Triclinic Au6CdZrSe4S2 from first principles

Au6CdZrSe4S2 was built from Au6CdZrSe6 (R3; itself made from SmCu3Te3 by substitution) by replacing 33.3% of the Se by S in an ordered pattern.

How was it computed?
We optimised the atoms and lattice with plane-wave PBEsol in VASP. We then ran the hybrid PBE0@PBE (GPAW) on the result.

Computing times, on virtual CPUs of a shared server
Method | k-points | One run
PBEsol (VASP) | 4×4×4 | not given
PBE0@PBE (GPAW) | 2×2×2 | 2.3 min on 4 CPUs
One run is the wall time to compute the 14-atom cell from scratch, at fixed geometry with those k-points, plus any analysis of its bands, orbitals and charges, which differs between methods.

The PBE0@PBE k-mesh misses a band edge, which was reached by a step of 0.09 eV along the PBEsol bands. The formation energy's elemental references include the S8 molecule.

What does the calculation predict?
Property | Method and value
Band gap (eV) | PBEsol gives 0.36, PBE0@PBE gives 1.65
Formation energy (eV/atom) | PBEsol gives −0.252
Volume per atom (Å³) | PBEsol gives 23.46
Harmonic-mean electron mass (m_e) | PBEsol gives 0.235

In PBEsol the gap is indirect; the valence edge is mainly Se p and Au d. Local-orbital WC in the program SIESTA has no result, as its relaxation didn't settle in 14 steps. The machine-learned potential MACE-MPA-0+D3(BJ) has no result, as it relaxes the crystal to another structure.

What is known of its stability?
Its PBEsol energy of mixing from Au6CdZrSe6 and Au6CdZrS6 in the R3 structure is +8 meV/atom.

Where are the atoms?
The crystal is triclinic (P1). Its primitive cell in POSCAR format:
Au6CdZrSe4S2
1.0
0.0952 -4.5002 -6.4905
-3.8455 2.1875 -6.3918
3.8481 2.0783 -6.4296
Se S Zr Cd Au
4 2 1 1 6
Direct
0.7016 0.4877 0.118
0.4715 0.117 0.7166
0.0998 0.7259 0.4646
0.1997 0.5622 0.9001
0.9361 0.1662 0.5911
0.5888 0.9259 0.1787
0.8004 0.8199 0.8123
0.2218 0.2012 0.2204
0.0407 0.7023 0.1943
0.2015 0.0424 0.7195
0.6949 0.214 0.0528
0.4609 0.6702 0.9062
0.6756 0.9065 0.4591
0.9067 0.4586 0.6664